Relaxed structures: Sr2IrPt3Al4

In Sr2IrPt3Al4, every Al atom was replaced by In or Tl. Each began in the structure of Sr2IrPt3Al4, and the atoms and the lattice relaxed within its symmetry.

Sr2IrPt3Al4 (P-4m2), relaxed in PBEsol (our DFT code):
{"group": "P-4m2", "cell": {"a": 4.288, "c": 10.373}, "sites": [["Al", "1c", 0.5, 0.5, 0.5], ["Al", "1d", 0, 0, 0.5], ["Al", "2g", 0, 0.5, 0.8776], ["Ir", "1a", 0, 0, 0], ["Pt", "1b", 0.5, 0.5, 0], ["Pt", "2g", 0, 0.5, 0.6309], ["Sr", "2g", 0, 0.5, 0.2427]]}

Sr2IrPt3Al4 (P-4m2), relaxed in GAM (VASP):
{"group": "P-4m2", "cell": {"a": 4.352, "c": 10.458}, "sites": [["Al", "1c", 0.5, 0.5, 0.5], ["Al", "1d", 0, 0, 0.5], ["Al", "2g", 0, 0.5, 0.8806], ["Ir", "1a", 0, 0, 0], ["Pt", "1b", 0.5, 0.5, 0], ["Pt", "2g", 0, 0.5, 0.6366], ["Sr", "2g", 0, 0.5, 0.251]]}

Sr2IrPt3Al4 (P-4m2), relaxed in r2SCAN+SOC (our DFT code):
{"group": "P-4m2", "cell": {"a": 4.309, "c": 10.405}, "sites": [["Al", "1c", 0.5, 0.5, 0.5], ["Al", "1d", 0, 0, 0.5], ["Al", "2g", 0, 0.5, 0.8788], ["Ir", "1a", 0, 0, 0], ["Pt", "1b", 0.5, 0.5, 0], ["Pt", "2g", 0, 0.5, 0.6303], ["Sr", "2g", 0, 0.5, 0.2437]]}

Sr2IrPt3Al4 (P-4m2), relaxed in HSE06 (our DFT code):
{"group": "P-4m2", "cell": {"a": 4.317, "c": 10.378}, "sites": [["Al", "1c", 0.5, 0.5, 0.5], ["Al", "1d", 0, 0, 0.5], ["Al", "2g", 0, 0.5, 0.8799], ["Ir", "1a", 0, 0, 0], ["Pt", "1b", 0.5, 0.5, 0], ["Pt", "2g", 0, 0.5, 0.6305], ["Sr", "2g", 0, 0.5, 0.2428]]}

Sr2IrPt3Al4 (P-4m2), relaxed in vdW-DF-C09 (SIESTA):
{"group": "P-4m2", "cell": {"a": 4.312, "c": 10.395}, "sites": [["Al", "1c", 0.5, 0.5, 0.5], ["Al", "1d", 0, 0, 0.5], ["Al", "2g", 0, 0.5, 0.8765], ["Ir", "1a", 0, 0, 0], ["Pt", "1b", 0.5, 0.5, 0], ["Pt", "2g", 0, 0.5, 0.6316], ["Sr", "2g", 0, 0.5, 0.2424]]}

Sr2IrPt3In4 (P-4m2), relaxed in PBEsol (our DFT code):
{"group": "P-4m2", "cell": {"a": 4.48, "c": 11.186}, "sites": [["In", "1c", 0.5, 0.5, 0.5], ["In", "1d", 0, 0, 0.5], ["In", "2g", 0, 0.5, 0.8722], ["Ir", "1a", 0, 0, 0], ["Pt", "1b", 0.5, 0.5, 0], ["Pt", "2g", 0, 0.5, 0.6362], ["Sr", "2g", 0, 0.5, 0.2381]]}

Sr2IrPt3In4 (P-4m2), relaxed in GAM (VASP):
{"group": "P-4m2", "cell": {"a": 4.721, "c": 11.144}, "sites": [["In", "1c", 0.5, 0.5, 0.5], ["In", "1d", 0, 0, 0.5], ["In", "2g", 0, 0.5, 0.8768], ["Ir", "1a", 0, 0, 0], ["Pt", "1b", 0.5, 0.5, 0], ["Pt", "2g", 0, 0.5, 0.6353], ["Sr", "2g", 0, 0.5, 0.2262]]}

Sr2IrPt3In4 (P-4m2), relaxed in r2SCAN+SOC (our DFT code):
{"group": "P-4m2", "cell": {"a": 4.54, "c": 11.11}, "sites": [["In", "1c", 0.5, 0.5, 0.5], ["In", "1d", 0, 0, 0.5], ["In", "2g", 0, 0.5, 0.8735], ["Ir", "1a", 0, 0, 0], ["Pt", "1b", 0.5, 0.5, 0], ["Pt", "2g", 0, 0.5, 0.6347], ["Sr", "2g", 0, 0.5, 0.2378]]}

Sr2IrPt3In4 (P-4m2), relaxed in HSE06 (our DFT code):
{"group": "P-4m2", "cell": {"a": 4.557, "c": 11.08}, "sites": [["In", "1c", 0.5, 0.5, 0.5], ["In", "1d", 0, 0, 0.5], ["In", "2g", 0, 0.5, 0.8748], ["Ir", "1a", 0, 0, 0], ["Pt", "1b", 0.5, 0.5, 0], ["Pt", "2g", 0, 0.5, 0.635], ["Sr", "2g", 0, 0.5, 0.2363]]}

Sr2IrPt3In4 (P-4m2), relaxed in vdW-DF-C09 (SIESTA):
{"group": "P-4m2", "cell": {"a": 4.486, "c": 11.294}, "sites": [["In", "1c", 0.5, 0.5, 0.5], ["In", "1d", 0, 0, 0.5], ["In", "2g", 0, 0.5, 0.8711], ["Ir", "1a", 0, 0, 0], ["Pt", "1b", 0.5, 0.5, 0], ["Pt", "2g", 0, 0.5, 0.6378], ["Sr", "2g", 0, 0.5, 0.2376]]}

Sr2IrPt3Tl4 (P-4m2), unstable to distortion according to a learned potential, relaxed in PBEsol (our DFT code):
{"group": "P-4m2", "cell": {"a": 4.432, "c": 11.87}, "sites": [["Ir", "1a", 0, 0, 0], ["Pt", "1b", 0.5, 0.5, 0], ["Pt", "2g", 0, 0.5, 0.6435], ["Sr", "2g", 0, 0.5, 0.2395], ["Tl", "1c", 0.5, 0.5, 0.5], ["Tl", "1d", 0, 0, 0.5], ["Tl", "2g", 0, 0.5, 0.8688]]}

Sr2IrPt3Tl4 (P-4m2), unstable to distortion according to a learned potential, relaxed in r2SCAN+SOC (our DFT code):
{"group": "P-4m2", "cell": {"a": 4.502, "c": 11.722}, "sites": [["Ir", "1a", 0, 0, 0], ["Pt", "1b", 0.5, 0.5, 0], ["Pt", "2g", 0, 0.5, 0.6412], ["Sr", "2g", 0, 0.5, 0.2384], ["Tl", "1c", 0.5, 0.5, 0.5], ["Tl", "1d", 0, 0, 0.5], ["Tl", "2g", 0, 0.5, 0.87]]}

Sr2IrPt3Tl4 (P-4m2), unstable to distortion according to a learned potential, relaxed in HSE06 (our DFT code):
{"group": "P-4m2", "cell": {"a": 4.517, "c": 11.749}, "sites": [["Ir", "1a", 0, 0, 0], ["Pt", "1b", 0.5, 0.5, 0], ["Pt", "2g", 0, 0.5, 0.6426], ["Sr", "2g", 0, 0.5, 0.235], ["Tl", "1c", 0.5, 0.5, 0.5], ["Tl", "1d", 0, 0, 0.5], ["Tl", "2g", 0, 0.5, 0.8716]]}

Sr2IrPt3Tl4 (P-4m2), unstable to distortion according to a learned potential, relaxed in vdW-DF-C09 (SIESTA):
{"group": "P-4m2", "cell": {"a": 4.427, "c": 12.065}, "sites": [["Ir", "1a", 0, 0, 0], ["Pt", "1b", 0.5, 0.5, 0], ["Pt", "2g", 0, 0.5, 0.6464], ["Sr", "2g", 0, 0.5, 0.2388], ["Tl", "1c", 0.5, 0.5, 0.5], ["Tl", "1d", 0, 0, 0.5], ["Tl", "2g", 0, 0.5, 0.8681]]}

Sr2IrPt3In4 (P-4m2), held on the lattice of Sr2IrPt3Al4, relaxed in r2SCAN (our DFT code):
{"group": "P-4m2", "cell": {"a": 4.32, "c": 10.389}, "sites": [["In", "1c", 0.5, 0.5, 0.5], ["In", "1d", 0, 0, 0.5], ["In", "2g", 0, 0.5, 0.8704], ["Ir", "1a", 0, 0, 0], ["Pt", "1b", 0.5, 0.5, 0], ["Pt", "2g", 0, 0.5, 0.6343], ["Sr", "2g", 0, 0.5, 0.241]]}

Sr2IrPt3In4 (P-4m2), held on the lattice of Sr2IrPt3Al4, relaxed in PBEsol (our DFT code):
{"group": "P-4m2", "cell": {"a": 4.288, "c": 10.373}, "sites": [["In", "1c", 0.5, 0.5, 0.5], ["In", "1d", 0, 0, 0.5], ["In", "2g", 0, 0.5, 0.8694], ["Ir", "1a", 0, 0, 0], ["Pt", "1b", 0.5, 0.5, 0], ["Pt", "2g", 0, 0.5, 0.6344], ["Sr", "2g", 0, 0.5, 0.2413]]}

Sr2IrPt3In4 (P-4m2), held on the lattice of Sr2IrPt3Al4, relaxed in GAM (VASP):
{"group": "P-4m2", "cell": {"a": 4.352, "c": 10.458}, "sites": [["In", "1c", 0.5, 0.5, 0.5], ["In", "1d", 0, 0, 0.5], ["In", "2g", 0, 0.5, 0.8707], ["Ir", "1a", 0, 0, 0], ["Pt", "1b", 0.5, 0.5, 0], ["Pt", "2g", 0, 0.5, 0.6362], ["Sr", "2g", 0, 0.5, 0.2402]]}

Sr2IrPt3In4 (P-4m2), held on the lattice of Sr2IrPt3Al4, relaxed in r2SCAN+SOC (our DFT code):
{"group": "P-4m2", "cell": {"a": 4.309, "c": 10.405}, "sites": [["In", "1c", 0.5, 0.5, 0.5], ["In", "1d", 0, 0, 0.5], ["In", "2g", 0, 0.5, 0.8698], ["Ir", "1a", 0, 0, 0], ["Pt", "1b", 0.5, 0.5, 0], ["Pt", "2g", 0, 0.5, 0.6343], ["Sr", "2g", 0, 0.5, 0.2415]]}

Sr2IrPt3In4 (P-4m2), held on the lattice of Sr2IrPt3Al4, relaxed in HSE06 (our DFT code):
{"group": "P-4m2", "cell": {"a": 4.317, "c": 10.38}, "sites": [["In", "1c", 0.5, 0.5, 0.5], ["In", "1d", 0, 0, 0.5], ["In", "2g", 0, 0.5, 0.8708], ["Ir", "1a", 0, 0, 0], ["Pt", "1b", 0.5, 0.5, 0], ["Pt", "2g", 0, 0.5, 0.6346], ["Sr", "2g", 0, 0.5, 0.2406]]}

Sr2IrPt3In4 (P-4m2), held on the lattice of Sr2IrPt3Al4, relaxed in vdW-DF-C09 (SIESTA):
{"group": "P-4m2", "cell": {"a": 4.312, "c": 10.395}, "sites": [["In", "1c", 0.5, 0.5, 0.5], ["In", "1d", 0, 0, 0.5], ["In", "2g", 0, 0.5, 0.8688], ["Ir", "1a", 0, 0, 0], ["Pt", "1b", 0.5, 0.5, 0], ["Pt", "2g", 0, 0.5, 0.6342], ["Sr", "2g", 0, 0.5, 0.2414]]}
